Magnetic moments of VNi2B12 (C2/c)

The starting structure is that of NbMn2P12 (C2/c), with Mn replaced by Ni, P replaced by B, and Nb replaced by V.

Method
VASP relaxed the atoms and the lattice in PBE, with PBE PAW potentials (B, V_pv, Ni_pv), a 520 eV cutoff, Gaussian smearing of 0.1 eV and 6×6×4 k-points along the computed cell's own vectors. The spins are collinear and spin–orbit coupling is left out, so no moment has an orbital part. An atom's moment is the part within a sphere round it, so the atoms' moments needn't add up to the cell's.

Computing times, on virtual CPUs of a shared Intel Xeon server
Method | k-points | Work | Runs | Total CPU time
PBE (VASP) | 6×6×4 | 1 cell of 30 atoms, relaxed | 15 | 16 h
A total includes any relaxation, mostly from another method's geometry, and further runs for band edges, spin states, other properties or references, whose cells and meshes can differ.

The atoms moved far, or the cell changed much in shape, as it relaxed. So its bonds may not be those of the starting structure. The PBE formation energy is against the pure elements, each relaxed by the same method, and has no fitted corrections. In a test on known compounds, such values lay typically 0.05 eV per atom from measured enthalpies, and over 0.18 in one case of ten.

Structure
The crystal is monoclinic, C2/c (No. 15), with a = 12.381 Å, b = 5.554 Å, c = 7.909 Å, β = 122.5°. These and the sites are of the conventional cell, and the computed one has 30 atoms.

Element | Site | Position | Spin moment in PBE (μB)
B | 8f | 0.0804, 0.5467, 0.0583 | 0.00
B | 8f | 0.3086, 0.2185, 0.1231 | 0.00
B | 8f | 0.1858, 0.3940, 0.2948 | 0.00
B | 8f | 0.1576, 0.2324, 0.4522 | 0.00
B | 8f | 0.1552, 0.2770, 0.0614 | 0.00
B | 8f | 0.0717, 0.0493, 0.8614 | 0.00
V | 4e | 0, 0.5753, 1/4 | 0.00
Ni | 8f | 0.1163, 0.0660, 0.6388 | 0.00

Results
Net spin moment of the 30-atom cell: PBE gives 0.00 μB
Formation energy: PBE gives 0.093 eV/atom
Volume: PBE gives 7.65 Å³ per atom

In PBE the state given has no atom with a moment of 0.1 μB or more, and no gap or one of under 0.1 eV. Its spins started with sizes of 2.5 μB on V and 1.5 μB on Ni. The crystal was first relaxed from a start with parallel spins, and two other patterns of signs were then tried at that geometry. Both ended with much the same moments as the first. An order that wasn't tried may lie lower. The relaxation kept the symmetry of the atoms and their starting spins. Any distortions of under 0.02 Å were then averaged out.

As the formation energy is positive, the crystal is unstable against its elements in this method.